Relaxed structures: TaRh

The crystal structure of TaRh was changed from P4/mmm to P2/m, P21/m or Cmcm. The composition was held, and the atoms and the lattice relaxed within each structure's symmetry.

TaRh (P4/mmm), relaxed in SG4 (VASP):
{"group": "P4/mmm", "cell": {"a": 2.839, "c": 3.823}, "sites": [["Rh", "1d", 0.5, 0.5, 0.5], ["Ta", "1a", 0, 0, 0]]}

TaRh (P21/m), relaxed in PBEsol (our DFT code):
{"group": "P2_1/m", "cell": {"a": 2.814, "b": 4.554, "c": 4.876, "beta": 95.95}, "sites": [["Rh", "2e", 0.482, 0.25, 0.8194], ["Ta", "2e", 0.0866, 0.25, 0.3103]]}

TaRh (P21/m), relaxed in SG4 (VASP):
{"group": "P2_1/m", "cell": {"a": 2.817, "b": 4.556, "c": 4.878, "beta": 95.93}, "sites": [["Rh", "2e", 0.4822, 0.25, 0.8198], ["Ta", "2e", 0.0859, 0.25, 0.3103]]}

TaRh (Cmcm), relaxed in PBEsol (our DFT code):
{"group": "Cmcm", "cell": {"a": 2.858, "b": 9.928, "c": 4.443}, "sites": [["Rh", "4c", 0, 0.41, 0.75], ["Ta", "4c", 0, 0.1504, 0.75]]}
